Relaxed structures from a DFT study of Sb on Dy's site in Dy2O3 (Ia-3)

They can include metastable forms and reference structures, such as a clean host or a free molecule. Learned potentials proposed many of the starting structures, and made any amorphous part.

A periodic cell (Dy63O96Sb, charge +2), relaxed in r2SCAN:
160
Lattice="-10.5989 -10.5989 0 -10.5989 0 -10.5989 0 -10.5989 -10.5989" pbc="T T T"
O -11.942 -11.869 -20.362
O -14.843 -14.386 -19.836
O -17.281 -16.946 -19.705
Dy -13.588 -15.887 -18.547
Dy -12.896 -10.619 -18.532
Dy -15.907 -13.251 -18.208
Dy -10.552 -7.939 -18.198
O -17.277 -14.848 -17.389
O -14.516 -11.639 -17.411
O -9.221 -9.56 -17.383
O -16.947 -19.704 -17.281
O -14.848 -17.389 -17.277
O -11.653 -12.099 -17.324
O -12.104 -9.229 -17.02
O -19.705 -17.281 -16.946
O -14.409 -14.524 -16.95
Dy -13.251 -18.208 -15.907
Dy -15.9 -15.9 -15.9
Dy -18.547 -13.588 -15.887
Dy -13.254 -12.916 -15.901
Dy -10.596 -10.603 -15.891
Dy -7.941 -8.292 -15.882
O -12.103 -14.534 -14.856
O -9.114 -11.97 -14.86
O -14.396 -9.23 -14.859
O -14.387 -19.836 -14.843
O -17.39 -17.276 -14.848
O -11.639 -17.411 -14.516
O -16.949 -14.409 -14.524
O -14.856 -12.102 -14.535
O -9.563 -9.109 -14.531
O -11.643 -6.799 -14.532
O -14.524 -16.949 -14.41
O -9.231 -14.859 -14.396
O -19.836 -14.843 -14.386
O -11.975 -11.647 -14.422
O -6.665 -9.554 -14.397
Dy -15.887 -18.547 -13.588
Dy -10.602 -13.251 -13.59
Dy -18.208 -15.907 -13.251
Dy -12.916 -15.901 -13.254
Dy -13.59 -10.602 -13.251
Dy -2.998 -10.645 -13.257
Dy -12.905 -5.315 -13.256
Dy -8.295 -10.6 -13.245
Dy -10.62 -18.532 -12.895
Dy -15.901 -13.253 -12.916
Dy -5.315 -13.256 -12.905
Dy -10.598 -7.952 -12.903
O -9.229 -17.02 -12.104
O -14.535 -14.855 -12.103
O -17.325 -11.653 -12.099
O -6.667 -11.635 -12.089
O -11.973 -9.554 -12.097
O -9.227 -6.338 -12.083
O -11.647 -14.422 -11.975
O -9.555 -12.097 -11.973
O -14.86 -9.114 -11.97
O -4.178 -9.093 -11.968
O -6.338 -6.801 -11.966
O -11.637 -3.814 -11.976
O -11.869 -20.362 -11.941
O -20.364 -11.941 -11.869
O -12.099 -17.324 -11.653
O -17.412 -14.515 -11.64
O -6.8 -14.532 -11.643
O -14.423 -11.975 -11.647
O -3.814 -11.976 -11.638
O -9.099 -9.224 -11.643
O -12.089 -6.667 -11.635
Dy -7.94 -18.198 -10.552
Dy -10.603 -15.891 -10.596
Dy -13.251 -13.59 -10.602
Dy -18.532 -12.895 -10.619
Dy -7.952 -12.903 -10.597
Dy -15.891 -10.596 -10.602
Dy -10.598 -10.598 -10.598
Dy -5.307 -10.601 -10.595
Sb 0 -10.597 -10.597
Dy -13.246 -8.294 -10.6
Dy -2.666 -8.302 -10.578
Dy -7.946 -7.607 -10.595
Dy -10.595 -5.306 -10.601
Dy -5.299 -5.298 -10.598
Dy -13.257 -2.998 -10.645
O -9.109 -14.531 -9.562
O -12.098 -11.972 -9.555
O -17.383 -9.221 -9.56
O -14.397 -6.665 -9.554
O -3.786 -6.681 -9.558
O -6.775 -9.222 -9.55
O -9.099 -3.873 -9.544
O -0.835 -9.255 -9.327
O -9.328 -0.835 -9.255
O -9.56 -17.383 -9.221
O -14.859 -14.395 -9.231
O -17.02 -12.104 -9.229
O -6.338 -12.083 -9.227
O -11.643 -9.099 -9.224
O -9.55 -6.775 -9.222
O -11.97 -14.859 -9.114
O -9.224 -11.643 -9.099
O -14.531 -9.563 -9.108
O -3.873 -9.544 -9.098
O -6.662 -6.341 -9.095
O -11.968 -4.177 -9.093
Dy -10.6 -13.245 -8.294
Dy -15.882 -7.941 -8.293
Dy -5.297 -7.943 -8.281
Dy -10.578 -2.665 -8.302
Dy -12.903 -10.597 -7.952
Dy -8.293 -15.882 -7.941
Dy -18.199 -10.551 -7.94
Dy -7.607 -10.595 -7.946
Dy -8.281 -5.296 -7.944
Dy -2.989 -5.29 -7.946
Dy -10.595 -7.946 -7.607
Dy -5.311 -2.65 -7.609
O -14.532 -11.643 -6.8
O -9.223 -9.55 -6.775
O -1.361 -6.353 -6.81
O -11.966 -6.337 -6.801
O -6.673 -4.247 -6.788
O -9.554 -14.397 -6.665
O -11.635 -12.089 -6.667
O -6.342 -9.094 -6.662
O -4.248 -6.788 -6.673
O -9.557 -3.785 -6.681
O -6.81 -1.361 -6.354
O -6.801 -11.966 -6.338
O -12.083 -9.227 -6.337
O -9.095 -6.662 -6.341
O -3.808 -3.921 -6.349
Dy -13.257 -12.904 -5.316
Dy -10.601 -10.595 -5.306
Dy -5.3 -10.598 -5.299
Dy -7.944 -8.281 -5.296
Dy -2.65 -7.608 -5.31
Dy -10.598 -5.298 -5.299
Dy -5.298 -5.298 -5.298
Dy 0 -5.298 -5.299
Dy -7.946 -2.989 -5.29
Dy -5.299 0.001 -5.299
O -1.493 -3.915 -4.25
O -9.093 -11.968 -4.177
O -6.788 -6.673 -4.247
O -9.545 -9.098 -3.873
O -6.348 -3.808 -3.921
O -4.25 -1.492 -3.916
O -11.976 -11.637 -3.814
O -6.682 -9.557 -3.785
O -3.921 -6.348 -3.808
Dy -10.645 -13.257 -2.998
Dy -5.29 -7.946 -2.989
Dy -8.302 -10.578 -2.665
Dy -7.609 -5.31 -2.65
O -3.916 -4.25 -1.493
O -6.353 -6.81 -1.361
O -9.256 -9.327 -0.834
Dy -5.299 -5.298 0

A periodic cell (Dy63O96Sb), relaxed in r2SCAN:
160
Lattice="-10.5989 -10.5989 0 -10.5989 0 -10.5989 0 -10.5989 -10.5989" pbc="T T T"
O -12.143 -12.008 -20.088
O -14.86 -14.412 -19.826
O -17.274 -16.948 -19.701
Dy -13.59 -15.9 -18.547
Dy -12.912 -10.601 -18.538
Dy -15.89 -13.246 -18.206
Dy -10.592 -7.951 -18.207
O -17.267 -14.852 -17.394
O -14.526 -11.639 -17.384
O -9.225 -9.554 -17.392
O -16.948 -19.702 -17.275
O -14.852 -17.395 -17.267
O -11.633 -12.093 -17.256
O -19.701 -17.274 -16.946
O -14.398 -14.526 -16.94
O -12.087 -9.222 -16.941
Dy -13.246 -18.206 -15.889
Dy -15.895 -15.896 -15.895
Dy -10.599 -15.893 -15.899
Dy -18.547 -13.591 -15.899
Dy -13.243 -12.903 -15.897
Dy -15.898 -10.598 -15.894
Dy -10.598 -10.597 -15.89
Dy -7.949 -8.29 -15.894
O -14.412 -19.828 -14.861
O -17.395 -17.268 -14.852
O -14.4 -9.225 -14.852
O -12.094 -14.523 -14.85
O -9.099 -11.969 -14.85
O -11.639 -17.384 -14.527
O -16.941 -14.399 -14.525
O -14.85 -12.094 -14.523
O -9.552 -9.1 -14.522
O -11.643 -6.796 -14.525
O -14.525 -16.941 -14.398
O -19.827 -14.858 -14.408
O -9.226 -14.854 -14.4
O -11.969 -11.64 -14.394
O -6.673 -9.554 -14.404
Dy -15.898 -18.549 -13.589
Dy -10.597 -13.246 -13.59
Dy -2.999 -10.598 -13.255
Dy -18.205 -15.893 -13.247
Dy -12.903 -15.896 -13.243
Dy -13.589 -10.597 -13.245
Dy -8.289 -10.597 -13.244
Dy -12.908 -5.301 -13.249
Dy -10.602 -18.536 -12.914
Dy -15.894 -13.245 -12.905
Dy -5.3 -13.249 -12.907
Dy -10.597 -7.948 -12.903
O -12.006 -20.085 -12.152
O -9.22 -16.943 -12.085
O -14.523 -14.849 -12.095
O -17.258 -11.637 -12.093
O -6.669 -11.644 -12.092
O -11.97 -9.552 -12.092
O -9.224 -6.343 -12.095
O -11.64 -14.395 -11.969
O -20.097 -12.137 -11.996
O -9.552 -12.093 -11.969
O -14.851 -9.1 -11.968
O -4.269 -9.106 -11.968
O -6.344 -6.793 -11.972
O -11.644 -3.803 -11.972
O -12.092 -17.255 -11.634
O -17.386 -14.526 -11.64
O -6.797 -14.527 -11.642
O -14.396 -11.97 -11.639
O -3.803 -11.973 -11.645
O -9.102 -9.225 -11.641
O -12.093 -6.669 -11.642
Dy -7.952 -18.207 -10.59
Dy -15.892 -15.901 -10.601
Dy -10.597 -15.892 -10.597
Dy -13.245 -13.59 -10.596
Dy -18.535 -12.915 -10.602
Dy -7.948 -12.905 -10.597
Dy -15.892 -10.598 -10.597
Dy -10.598 -10.598 -10.597
Dy -5.295 -10.602 -10.592
Dy -13.245 -8.289 -10.596
Dy -2.651 -8.289 -10.612
Dy -7.946 -7.607 -10.599
Dy -10.592 -5.296 -10.599
Dy -13.256 -2.999 -10.598
O -9.1 -14.523 -9.55
O -12.094 -11.97 -9.551
O -17.393 -9.226 -9.553
O -6.795 -9.227 -9.552
O -14.404 -6.673 -9.554
O -3.802 -6.67 -9.556
O -9.101 -3.92 -9.55
O -9.552 -17.392 -9.224
O -14.854 -14.401 -9.226
O -16.946 -12.088 -9.222
O -6.345 -12.097 -9.223
O -11.642 -9.102 -9.224
O -1.037 -9.112 -9.239
O -9.551 -6.795 -9.226
O -11.969 -14.85 -9.098
O -9.225 -11.642 -9.101
O -14.524 -9.552 -9.099
O -3.922 -9.551 -9.102
O -6.669 -6.341 -9.102
O -11.969 -4.269 -9.105
O -9.247 -1.03 -9.12
Dy -10.597 -13.245 -8.288
Dy -15.894 -7.948 -8.289
Dy -5.297 -7.95 -8.294
Dy -10.614 -2.655 -8.286
Dy -18.209 -10.59 -7.95
Dy -2.99 -5.301 -7.951
Dy -8.29 -15.894 -7.947
Dy -12.904 -10.597 -7.947
Dy -7.606 -10.598 -7.946
Dy -8.292 -5.299 -7.949
Dy -10.598 -7.947 -7.605
Dy -5.299 -2.65 -7.606
O -14.527 -11.643 -6.797
O -9.226 -9.552 -6.794
O -11.972 -6.345 -6.792
O -1.369 -6.348 -6.8
O -6.672 -4.253 -6.795
O -9.554 -14.403 -6.671
O -11.642 -12.092 -6.668
O -6.342 -9.102 -6.67
O -4.253 -6.795 -6.672
O -9.555 -3.802 -6.67
O -6.802 -1.37 -6.351
O -6.793 -11.971 -6.343
O -12.095 -9.224 -6.343
O -9.102 -6.67 -6.342
O -3.803 -3.929 -6.346
Dy -13.25 -12.908 -5.302
Dy -10.6 -10.592 -5.294
Dy -7.948 -8.292 -5.298
Dy -2.649 -7.606 -5.299
Dy -5.299 -5.3 -5.299
Dy 0 -5.303 -5.303
Dy -7.95 -2.991 -5.298
Dy -5.305 -0.002 -5.302
O -9.105 -11.971 -4.264
O -6.794 -6.673 -4.253
O -1.497 -3.932 -4.259
O -9.548 -9.102 -3.921
O -6.345 -3.804 -3.927
O -4.261 -1.5 -3.934
O -11.972 -11.647 -3.803
O -6.67 -9.556 -3.801
O -3.928 -6.345 -3.803
Dy -10.601 -13.255 -2.998
Dy -5.299 -7.95 -2.991
Dy -8.286 -10.612 -2.655
Dy -7.606 -5.3 -2.649
O -3.933 -4.261 -1.498
O -6.349 -6.802 -1.369
O -9.113 -9.248 -1.033
Dy -5.303 -5.304 -0.001
Sb -0.007 -0.022 -0.017

A periodic cell (Dy63O96Sb, charge -2), relaxed in r2SCAN:
160
Lattice="-10.5989 -10.5989 0 -10.5989 0 -10.5989 0 -10.5989 -10.5989" pbc="T T T"
Sb -20.723 -20.723 -20.723
O -12.342 -12.137 -19.867
O -14.872 -14.423 -19.822
O -17.265 -16.936 -19.677
Dy -13.591 -15.899 -18.548
Dy -12.955 -10.592 -18.528
Dy -15.874 -13.241 -18.201
Dy -10.525 -7.988 -18.227
O -17.248 -14.841 -17.382
O -14.535 -11.636 -17.352
O -16.936 -19.676 -17.265
O -9.191 -9.569 -17.287
O -14.841 -17.382 -17.248
O -11.612 -12.095 -17.192
O -19.677 -17.265 -16.937
O -14.383 -14.516 -16.932
O -12.054 -9.22 -16.905
Dy -13.241 -18.2 -15.874
Dy -15.884 -15.884 -15.884
Dy -10.596 -15.882 -15.901
Dy -18.548 -13.591 -15.899
Dy -13.233 -12.893 -15.879
Dy -15.9 -10.596 -15.883
Dy -10.59 -10.591 -15.873
Dy -7.941 -8.285 -15.875
O -14.423 -19.821 -14.872
O -14.399 -9.222 -14.855
O -17.382 -17.248 -14.841
O -12.084 -14.509 -14.843
O -9.083 -11.972 -14.824
O -11.636 -17.352 -14.535
O -16.932 -14.383 -14.516
O -14.842 -12.084 -14.509
O -9.535 -9.091 -14.486
O -11.64 -6.799 -14.526
O -14.516 -16.932 -14.383
O -19.821 -14.872 -14.424
O -9.222 -14.854 -14.399
O -11.962 -11.64 -14.362
O -6.67 -9.55 -14.397
Dy -15.898 -18.547 -13.591
Dy -10.585 -13.241 -13.58
Dy -2.98 -10.579 -13.252
Dy -12.913 -5.296 -13.251
Dy -18.2 -15.874 -13.242
Dy -12.893 -15.878 -13.233
Dy -13.58 -10.586 -13.242
Dy -8.281 -10.595 -13.235
Dy -10.592 -18.528 -12.955
Dy -5.296 -13.251 -12.913
Dy -15.878 -13.233 -12.893
Dy -10.592 -7.941 -12.901
O -12.136 -19.867 -12.341
O -9.22 -16.904 -12.054
O -14.509 -14.842 -12.085
O -19.866 -12.343 -12.137
O -6.671 -11.653 -12.095
O -17.191 -11.611 -12.096
O -11.957 -9.547 -12.086
O -9.213 -6.346 -12.104
O -11.64 -14.362 -11.962
O -9.547 -12.086 -11.958
O -14.824 -9.083 -11.972
O -4.337 -9.122 -11.971
O -6.34 -6.785 -11.972
O -11.657 -3.804 -11.979
O -3.804 -11.978 -11.657
O -12.094 -6.671 -11.654
O -12.095 -17.192 -11.612
O -17.351 -14.535 -11.635
O -6.799 -14.525 -11.64
O -14.362 -11.962 -11.64
O -9.096 -9.222 -11.63
Dy -2.659 -8.281 -10.668
Dy -15.882 -15.9 -10.596
Dy -10.591 -15.873 -10.59
Dy -13.241 -13.58 -10.586
Dy -18.529 -12.955 -10.592
Dy -7.941 -12.9 -10.592
Dy -15.873 -10.59 -10.592
Dy -10.59 -10.59 -10.591
Dy -5.29 -10.611 -10.596
Dy -13.234 -8.281 -10.595
Dy -7.941 -7.602 -10.597
Dy -10.595 -5.29 -10.611
Dy -13.251 -2.981 -10.58
Dy -7.987 -18.226 -10.526
O -17.287 -9.191 -9.569
O -6.807 -9.229 -9.552
O -14.397 -6.67 -9.551
O -3.812 -6.669 -9.562
O -9.105 -3.97 -9.561
O -9.091 -14.486 -9.536
O -12.086 -11.957 -9.547
O -9.569 -17.287 -9.191
O -14.854 -14.399 -9.222
O -16.904 -12.054 -9.22
O -6.345 -12.103 -9.214
O -11.629 -9.096 -9.223
O -1.217 -8.982 -9.163
O -9.552 -6.808 -9.23
O -11.972 -14.823 -9.084
O -9.222 -11.629 -9.096
O -3.969 -9.56 -9.104
O -14.486 -9.535 -9.091
O -6.671 -6.34 -9.103
O -11.971 -4.338 -9.123
O -9.16 -1.22 -8.978
Dy -10.594 -13.234 -8.281
Dy -5.297 -7.951 -8.3
Dy -15.875 -7.941 -8.286
Dy -10.667 -2.66 -8.281
Dy -18.227 -10.526 -7.987
Dy -8.299 -5.298 -7.952
Dy -2.981 -5.312 -7.952
Dy -8.285 -15.875 -7.942
Dy -12.9 -10.591 -7.942
Dy -7.601 -10.596 -7.942
Dy -10.596 -7.941 -7.602
Dy -5.31 -2.631 -7.61
O -14.525 -11.64 -6.8
O -9.229 -9.552 -6.808
O -11.972 -6.34 -6.786
O -1.36 -6.349 -6.804
O -6.676 -4.251 -6.801
O -9.55 -14.397 -6.671
O -11.653 -12.094 -6.671
O -6.339 -9.103 -6.672
O -4.251 -6.801 -6.676
O -9.561 -3.813 -6.669
O -6.786 -11.972 -6.342
O -12.104 -9.213 -6.346
O -9.103 -6.672 -6.34
O -3.808 -3.934 -6.35
O -6.803 -1.36 -6.349
Dy -13.251 -12.913 -5.297
Dy -10.611 -10.595 -5.29
Dy -7.951 -8.299 -5.298
Dy -2.631 -7.61 -5.31
Dy -5.303 -5.303 -5.304
Dy -0.003 -5.308 -5.311
Dy -7.952 -2.981 -5.313
Dy -5.31 -0.003 -5.308
O -9.122 -11.971 -4.339
O -6.801 -6.676 -4.251
O -1.511 -3.951 -4.274
O -9.561 -9.104 -3.97
O -4.273 -1.511 -3.951
O -6.349 -3.808 -3.934
O -11.978 -11.657 -3.805
O -6.669 -9.562 -3.813
O -3.934 -6.349 -3.809
Dy -10.579 -13.251 -2.981
Dy -5.312 -7.952 -2.981
Dy -8.281 -10.667 -2.66
Dy -7.61 -5.309 -2.632
O -3.951 -4.273 -1.511
O -6.348 -6.803 -1.361
O -8.98 -9.161 -1.219
Dy -5.308 -5.31 -0.003

A periodic cell (Dy63O96Sb, charge -1, atomic moments summing to 0.6 μB), relaxed in r2SCAN:
160
Lattice="-10.5989 -10.5989 0 -10.5989 0 -10.5989 0 -10.5989 -10.5989" pbc="T T T"
Sb -20.96 -20.959 -20.959
O -12.199 -12.041 -19.974
O -14.857 -14.406 -19.825
O -17.274 -16.942 -19.698
Dy -13.597 -15.902 -18.55
Dy -12.948 -10.6 -18.528
Dy -15.894 -13.25 -18.205
Dy -10.581 -7.965 -18.214
O -17.266 -14.855 -17.395
O -14.54 -11.65 -17.372
O -9.219 -9.567 -17.364
O -16.942 -19.698 -17.274
O -14.855 -17.396 -17.266
O -11.636 -12.1 -17.22
O -19.698 -17.274 -16.942
O -14.398 -14.526 -16.937
O -12.078 -9.223 -16.918
Dy -13.25 -18.205 -15.894
Dy -15.897 -15.898 -15.898
Dy -18.55 -13.597 -15.902
Dy -13.245 -12.905 -15.887
Dy -10.6 -10.601 -15.887
Dy -7.948 -8.294 -15.896
O -14.407 -19.825 -14.857
O -17.396 -17.266 -14.855
O -14.402 -9.223 -14.855
O -12.09 -14.519 -14.849
O -9.093 -11.972 -14.843
O -11.65 -17.372 -14.54
O -16.937 -14.398 -14.526
O -14.849 -12.09 -14.518
O -9.547 -9.1 -14.514
O -11.643 -6.795 -14.525
O -14.526 -16.938 -14.398
O -19.825 -14.857 -14.407
O -9.223 -14.856 -14.402
O -11.969 -11.642 -14.379
O -6.673 -9.555 -14.405
Dy -15.901 -18.55 -13.597
Dy -10.592 -13.246 -13.59
Dy -18.205 -15.894 -13.25
Dy -12.905 -15.886 -13.245
Dy -13.59 -10.592 -13.246
Dy -8.287 -10.599 -13.245
Dy -2.967 -10.58 -13.236
Dy -12.909 -5.29 -13.246
Dy -10.599 -18.527 -12.948
Dy -15.886 -13.245 -12.905
Dy -5.289 -13.246 -12.909
Dy -10.598 -7.948 -12.907
O -12.041 -19.973 -12.2
O -9.222 -16.918 -12.078
O -14.518 -14.849 -12.09
O -6.674 -11.651 -12.098
O -17.22 -11.635 -12.101
O -11.967 -9.552 -12.092
O -9.224 -6.348 -12.103
O -11.642 -14.379 -11.969
O -19.973 -12.2 -12.041
O -9.552 -12.092 -11.967
O -14.843 -9.093 -11.972
O -4.301 -9.113 -11.976
O -6.342 -6.795 -11.976
O -11.646 -3.798 -11.967
O -12.097 -6.674 -11.652
O -12.1 -17.22 -11.635
O -17.372 -14.54 -11.65
O -6.794 -14.525 -11.643
O -14.379 -11.97 -11.642
O -3.798 -11.966 -11.646
O -9.102 -9.227 -11.641
Dy -7.965 -18.213 -10.581
Dy -10.601 -15.887 -10.6
Dy -13.246 -13.59 -10.592
Dy -18.528 -12.948 -10.6
Dy -7.948 -12.907 -10.597
Dy -15.888 -10.6 -10.601
Dy -10.596 -10.596 -10.596
Dy -5.301 -10.603 -10.598
Dy -13.245 -8.287 -10.599
Dy -2.672 -8.273 -10.639
Dy -7.948 -7.605 -10.602
Dy -10.598 -5.301 -10.603
Dy -5.293 -5.303 -10.599
Dy -13.236 -2.967 -10.58
O -12.092 -11.967 -9.552
O -17.364 -9.219 -9.567
O -6.81 -9.229 -9.555
O -14.405 -6.673 -9.555
O -3.815 -6.665 -9.553
O -9.105 -3.964 -9.559
O -9.099 -14.514 -9.546
O -9.567 -17.364 -9.219
O -14.856 -14.402 -9.223
O -16.918 -12.078 -9.223
O -6.348 -12.103 -9.224
O -11.641 -9.102 -9.227
O -1.185 -9.033 -9.186
O -9.555 -6.81 -9.229
O -11.972 -14.843 -9.093
O -9.227 -11.641 -9.102
O -3.963 -9.559 -9.105
O -14.514 -9.547 -9.099
O -6.675 -6.345 -9.105
O -11.976 -4.302 -9.113
O -9.186 -1.186 -9.032
Dy -10.599 -13.245 -8.287
Dy -5.303 -7.952 -8.295
Dy -15.896 -7.948 -8.294
Dy -10.639 -2.672 -8.273
Dy -18.214 -10.581 -7.965
Dy -8.295 -5.303 -7.953
Dy -8.294 -15.896 -7.948
Dy -12.907 -10.597 -7.948
Dy -7.605 -10.602 -7.948
Dy -2.989 -5.305 -7.949
Dy -10.602 -7.948 -7.605
Dy -5.301 -2.645 -7.604
O -14.525 -11.643 -6.794
O -9.229 -9.555 -6.81
O -11.975 -6.342 -6.795
O -1.365 -6.349 -6.798
O -6.672 -4.256 -6.797
O -9.555 -14.405 -6.673
O -11.652 -12.097 -6.674
O -6.345 -9.105 -6.675
O -4.257 -6.797 -6.672
O -9.553 -3.815 -6.664
O -6.795 -11.976 -6.343
O -12.103 -9.224 -6.348
O -9.105 -6.675 -6.345
O -3.8 -3.929 -6.344
O -6.798 -1.365 -6.349
Dy -13.246 -12.909 -5.29
Dy -10.603 -10.598 -5.301
Dy -5.304 -10.599 -5.293
Dy -7.952 -8.295 -5.302
Dy -2.645 -7.604 -5.301
Dy -10.599 -5.293 -5.303
Dy -5.297 -5.297 -5.297
Dy -0.003 -5.299 -5.299
Dy -7.949 -2.989 -5.305
Dy -5.299 -0.003 -5.299
O -9.113 -11.976 -4.302
O -6.798 -6.672 -4.257
O -1.496 -3.93 -4.255
O -9.559 -9.105 -3.963
O -6.344 -3.8 -3.929
O -4.254 -1.496 -3.93
O -11.966 -11.646 -3.798
O -6.665 -9.553 -3.815
O -3.93 -6.344 -3.8
Dy -10.58 -13.236 -2.967
Dy -5.305 -7.949 -2.989
Dy -8.273 -10.639 -2.672
Dy -7.604 -5.301 -2.645
O -3.93 -4.254 -1.496
O -6.349 -6.798 -1.366
O -9.033 -9.186 -1.185
Dy -5.299 -5.299 -0.003

A periodic cell (Dy63O96Sb, charge +1, atomic moments summing to 0.9 μB), relaxed in r2SCAN:
160
Lattice="-10.5989 -10.5989 0 -10.5989 0 -10.5989 0 -10.5989 -10.5989" pbc="T T T"
O -12.029 -11.919 -20.246
O -14.85 -14.395 -19.831
O -17.274 -16.944 -19.7
Dy -13.588 -15.894 -18.549
Dy -12.901 -10.607 -18.54
Dy -15.903 -13.249 -18.206
Dy -10.573 -7.942 -18.199
O -17.273 -14.852 -17.391
O -14.522 -11.641 -17.402
O -9.223 -9.555 -17.389
O -16.944 -19.701 -17.273
O -14.852 -17.391 -17.273
O -11.649 -12.097 -17.296
O -12.097 -9.228 -16.978
O -19.7 -17.274 -16.944
O -14.405 -14.525 -16.948
Dy -13.25 -18.206 -15.903
Dy -15.897 -15.897 -15.897
Dy -18.549 -13.588 -15.894
Dy -13.252 -12.911 -15.899
Dy -10.597 -10.601 -15.896
Dy -7.946 -8.292 -15.887
O -17.391 -17.273 -14.852
O -12.098 -14.53 -14.855
O -9.108 -11.972 -14.856
O -14.399 -9.229 -14.856
O -14.396 -19.831 -14.849
O -11.641 -17.403 -14.521
O -16.948 -14.405 -14.525
O -14.855 -12.098 -14.53
O -9.559 -9.106 -14.528
O -11.643 -6.798 -14.529
O -14.525 -16.948 -14.405
O -9.229 -14.856 -14.399
O -19.831 -14.85 -14.395
O -11.972 -11.645 -14.413
O -6.669 -9.554 -14.4
Dy -15.894 -18.549 -13.588
Dy -10.601 -13.25 -13.589
Dy -12.911 -15.899 -13.252
Dy -2.998 -10.625 -13.255
Dy -12.906 -5.31 -13.251
Dy -18.206 -15.903 -13.25
Dy -13.589 -10.601 -13.25
Dy -8.293 -10.599 -13.247
Dy -10.607 -18.54 -12.901
Dy -15.899 -13.252 -12.911
Dy -5.31 -13.251 -12.905
Dy -10.598 -7.951 -12.905
O -9.228 -16.978 -12.097
O -14.53 -14.855 -12.098
O -17.296 -11.649 -12.098
O -6.67 -11.639 -12.092
O -11.972 -9.554 -12.096
O -9.226 -6.342 -12.089
O -11.919 -20.245 -12.029
O -11.645 -14.413 -11.972
O -9.555 -12.096 -11.972
O -14.856 -9.108 -11.972
O -4.22 -9.101 -11.97
O -6.342 -6.798 -11.968
O -11.642 -3.809 -11.975
O -20.245 -12.029 -11.919
O -12.097 -17.296 -11.648
O -17.402 -14.522 -11.64
O -6.798 -14.529 -11.643
O -14.413 -11.972 -11.645
O -3.809 -11.975 -11.642
O -9.102 -9.226 -11.643
O -12.092 -6.67 -11.639
Dy -7.942 -18.199 -10.573
Dy -10.601 -15.896 -10.597
Dy -13.25 -13.589 -10.601
Dy -18.54 -12.901 -10.607
Dy -7.951 -12.904 -10.598
Dy -15.896 -10.597 -10.601
Dy -10.599 -10.599 -10.599
Dy -5.301 -10.601 -10.597
Dy -13.247 -8.293 -10.599
Dy -2.658 -8.297 -10.59
Dy -7.948 -7.609 -10.597
Dy -10.597 -5.301 -10.601
Dy -5.299 -5.299 -10.599
Dy -13.255 -2.999 -10.625
O -9.106 -14.528 -9.558
O -12.096 -11.972 -9.554
O -17.389 -9.222 -9.555
O -6.784 -9.226 -9.552
O -14.4 -6.669 -9.554
O -3.796 -6.676 -9.557
O -9.1 -3.902 -9.549
O -0.952 -9.168 -9.278
O -9.555 -17.389 -9.222
O -14.856 -14.399 -9.229
O -16.978 -12.097 -9.228
O -6.342 -12.089 -9.226
O -11.643 -9.102 -9.226
O -9.552 -6.785 -9.226
O -9.279 -0.953 -9.168
O -11.972 -14.856 -9.108
O -9.226 -11.643 -9.102
O -14.528 -9.559 -9.106
O -3.902 -9.549 -9.1
O -6.668 -6.343 -9.099
O -11.97 -4.22 -9.101
Dy -10.599 -13.247 -8.293
Dy -15.888 -7.946 -8.292
Dy -5.299 -7.946 -8.286
Dy -10.59 -2.658 -8.297
Dy -12.904 -10.598 -7.951
Dy -8.292 -15.888 -7.946
Dy -18.199 -10.573 -7.942
Dy -7.609 -10.596 -7.948
Dy -8.287 -5.299 -7.946
Dy -2.992 -5.295 -7.948
Dy -10.596 -7.948 -7.609
Dy -5.304 -2.649 -7.61
O -14.529 -11.644 -6.797
O -9.226 -9.553 -6.785
O -11.968 -6.342 -6.798
O -1.367 -6.348 -6.802
O -6.673 -4.25 -6.792
O -9.554 -14.4 -6.669
O -11.639 -12.092 -6.67
O -6.343 -9.099 -6.668
O -4.25 -6.793 -6.672
O -9.558 -3.796 -6.676
O -6.798 -11.968 -6.342
O -12.09 -9.226 -6.342
O -9.1 -6.668 -6.343
O -3.807 -3.925 -6.346
O -6.802 -1.367 -6.348
Dy -13.251 -12.906 -5.31
Dy -10.601 -10.597 -5.301
Dy -5.299 -10.599 -5.299
Dy -7.946 -8.286 -5.299
Dy -2.649 -7.61 -5.304
Dy -10.599 -5.3 -5.299
Dy -5.301 -5.301 -5.301
Dy 0 -5.3 -5.299
Dy -7.948 -2.992 -5.295
Dy -5.299 -0.001 -5.299
O -1.497 -3.924 -4.254
O -9.101 -11.97 -4.22
O -6.793 -6.672 -4.25
O -9.549 -9.1 -3.902
O -6.346 -3.807 -3.924
O -4.253 -1.498 -3.924
O -11.975 -11.642 -3.809
O -6.676 -9.557 -3.796
O -3.925 -6.346 -3.807
Dy -10.625 -13.255 -2.999
Dy -5.295 -7.948 -2.991
Dy -8.297 -10.59 -2.658
Dy -7.61 -5.304 -2.649
O -3.924 -4.254 -1.497
O -6.348 -6.802 -1.367
O -9.168 -9.279 -0.952
Dy -5.299 -5.299 0
Sb 0 0 0
